Ta4CoNi (Cmme)

Ta4CoNi was built from Ta2Ni (I4/mcm) by making a 1 + 1 superlattice of Ni and Co (110) planes.

Method
r2SCAN: meta-GGA DFT (VASP), gave the structure
PBEsol: plane-wave DFT (VASP), relaxed for itself
PET-OMat-S: machine-learned potential, relaxed for itself

Computing times, on virtual CPUs of a shared AMD EPYC server
Method | k-points | One run
r2SCAN (VASP) | 7×7×4 | 3.9 min on 8 CPUs
PBEsol (VASP) | 7×7×4 | 2.6 min on 4 CPUs
SCAN+rVV10 (VASP) | 7×7×4 | 4.6 min on 16 CPUs
LAK (VASP) | 7×7×4 | 3.3 min on 16 CPUs
HSE06 (VASP) | 6×6×4 | 39 min on 16 CPUs
PET-OMat-S | n/a | under 1 s on 1 CPU
One run is the wall time to compute the 12-atom cell from scratch, at fixed geometry with those k-points, plus any analysis of its bands, orbitals and charges, which differs between methods. HSE06 (VASP) takes its exact exchange from every second k-point along each axis.

The properties listed below are for a state with no moment on Co or Ni. Optical values are for the mean permittivity over polarisations, from direct transitions, broadened by 0.1 eV or more, and lack excitons, local fields and phonons. They have a k-mesh of their own (10×10×6), which can leave them a few per cent off. Free electrons have Gaussian fillings of 0.2 eV here, and an assumed damping of 0.1 eV. In tests on known metals, the reflectance of orange or red light was typically 5 points off, but up to 30 in coloured ones such as copper and gold. In tests on known crystals, the index and extinction at 193 nm were typically 0.1 off, and at times 0.6.

Properties
Property | r2SCAN | PBEsol | PET-OMat-S
Formation energy (eV/atom) | −0.211 | −0.255 | −0.239
Volume per atom (Å³) | 15.41 | 15.13 | 15.58
Reflectance at 589 nm (%) | 58.0 | 60.7 | n/a
Refractive index at 589 nm | 3.49 | 3.55 | n/a
Extinction coefficient at 193 nm | 2.56 | 2.63 | n/a
Bulk modulus (GPa) | n/a | n/a | 208

It has no band gap in r2SCAN. It has none in HSE06 either. In GPAW, PBEsol gives a refractive index at 589 nm of 3.25 (while in VASP it gives 3.55) and an extinction coefficient at 193 nm of 2.40 (while in VASP it gives 2.63).

Stability
At 0 K, PET-OMat-S finds no imaginary vibration in a supercell of 48 atoms.

Structure
data_Ta4CoNi
_symmetry_space_group_name_H-M 'Cmme'
_symmetry_Int_Tables_number 67
_cell_length_a 4.905
_cell_length_b 8.701
_cell_length_c 8.668
_cell_angle_alpha 90
_cell_angle_beta 90
_cell_angle_gamma 90
loop_
_atom_site_label
_atom_site_fract_x
_atom_site_fract_y
_atom_site_fract_z
Co1 0.25 0 0
Ni1 0.25 0 0.5
Ta1 0 0.25 0.5906
Ta2 0 0.75 0.0889
Ta3 0 0.09 0.2461